Crystal record: WNb2S6 (P-6m2)

WNb2S6 was modelled from WMo2S6 (P-6m2) by replacing Mo by Nb.

Structure relaxed by r2SCAN+D3(BJ) in the program VASP. Relaxed separately: BEEF-vdW (VASP).

Computing times, on virtual CPUs of a shared Intel Xeon server
Method | k-points | One run
r2SCAN+D3(BJ) (VASP) | 12×12×2 | not given
r2SCAN+D3(BJ) (GPAW) | 12×12×2 | 2 min on 8 CPUs
BEEF-vdW (VASP) | 12×12×2 | not given
r2SCAN (VASP) | 12×12×2 | not given
HSE06+D3(BJ) (VASP) | 7×7×1 | not given
PBEsol+DMFT (w2dynamics) | 12×12×2 | not given
One run is the wall time to compute the 9-atom cell from scratch, at fixed geometry with those k-points, plus any analysis of its bands, orbitals and charges, which differs between methods. DMFT's k-points and times are for primitive cells, which can have fewer atoms, and one run covers its bands and all the iterations of its loop.

A machine-learned potential finds that this structure, once disturbed, distorts and gains at least 13 meV per atom. The formation energy's elemental references include the S8 molecule. BEEF-vdW is a GGA with nonlocal correlation for dispersion forces, fitted with surface chemistry in mind. The density of states is a broadened average over interpolated bands, and can be 20% or more from the value at the Fermi level itself.

Property | r2SCAN+D3(BJ) | BEEF-vdW
Formation energy (eV/atom) | −1.148 | −0.990
Volume per atom (Å³) | 19.29 | 20.75
Density of states at E_F (states/eV per atom) | 0.58 | 0.63

It has no band gap in r2SCAN+D3(BJ), and the states at the Fermi level are mainly Nb d and S p. The tight-binding model GFN1-xTB disagrees on the volume per atom, giving 16.70 Å³. Dynamical mean-field theory (PBEsol+DMFT in w2dynamics; U = 3 eV and J = 0.48 eV on Nb d; a static U of 3 eV on S p) describes the paramagnet at 600 K. Such results depend on U and J, and some true Mott insulators stay metals. The paramagnet is a Fermi liquid. It has a mass enhancement of 1.1 and no large unscreened d moment.

data_WNb2S6
_symmetry_space_group_name_H-M 'P-6m2'
_symmetry_Int_Tables_number 187
_cell_length_a 3.274
_cell_length_b 3.274
_cell_length_c 18.709
_cell_angle_alpha 90
_cell_angle_beta 90
_cell_angle_gamma 120
loop_
_atom_site_label
_atom_site_fract_x
_atom_site_fract_y
_atom_site_fract_z
S1 0.6667 0.3333 0.2425
S2 0.6667 0.3333 0.4102
S3 0 0 0.0814
Nb1 0 0 0.3267
W1 0.6667 0.3333 0